Rb2Ag2HfTe4 (C2/m)

This crystal was built from Rb2Cu2HfTe4 (C2/m) by replacing Cu by Ag.

Method
VASP relaxed the cell in r2SCAN, with PBE PAW potentials (Rb_sv, Ag, Te, Hf_pv), a 520 eV cutoff, Gaussian smearing of 0.1 eV. That geometry also served for the hybrid HSE06 (VASP). A copy was also relaxed with PBEsol (VASP) and the machine-learned potential PET-OMat-S.

Computing times, on virtual CPUs of a shared AMD EPYC server
Method | k-points | One run
r2SCAN (VASP) | 7×7×4 | not given
r2SCAN (GPAW) | 7×7×4 | 16 min on 8 CPUs
PBEsol (VASP) | 7×7×4 | not given
HSE06 (VASP) | 8×8×4 | not given
PET-OMat-S | n/a | under 1 s on 1 CPU
One run is the wall time to compute the 9-atom cell from scratch, at fixed geometry with those k-points, plus any analysis of its bands, orbitals and charges, which differs between methods. HSE06 (VASP) takes its exact exchange from every second k-point along each axis.

Spin-orbit coupling is left out of the properties listed below, though the crystal holds Te.

Structure
The crystal is monoclinic (C2/m). Its primitive cell in POSCAR format:
Rb2Ag2HfTe4
1.0
0 -4.3621 0
-8.2203 2.181 0.0428
2.9434 0 -8.082
Ag Rb Te Hf
2 2 4 1
Direct
0.6896 0.3792 0.9808
0.3104 0.6208 0.0192
0.8646 0.7291 0.4234
0.1354 0.2709 0.5766
0.8142 0.6283 0.8097
0.1858 0.3717 0.1903
0.5125 0.0251 0.7765
0.4875 0.9749 0.2235
0 0 0

Hf has 6 Te at 2.92 to 2.96 Å.

Properties
Property | r2SCAN | HSE06 | PBEsol | PET-OMat-S
Band gap (eV) | 0.08 | 0.45 | 0.00 | n/a
Formation energy (eV/atom) | −0.855 | n/a | −0.690 | −0.713
Volume per atom (Å³) | 32.14 | n/a | 30.56 | 32.67
Bulk modulus (GPa) | n/a | n/a | n/a | 25

The r2SCAN gap is so narrow that the bands may be crossed or inverted.

Stability
At 0 K, PET-OMat-S finds a vibration that is very soft or unstable.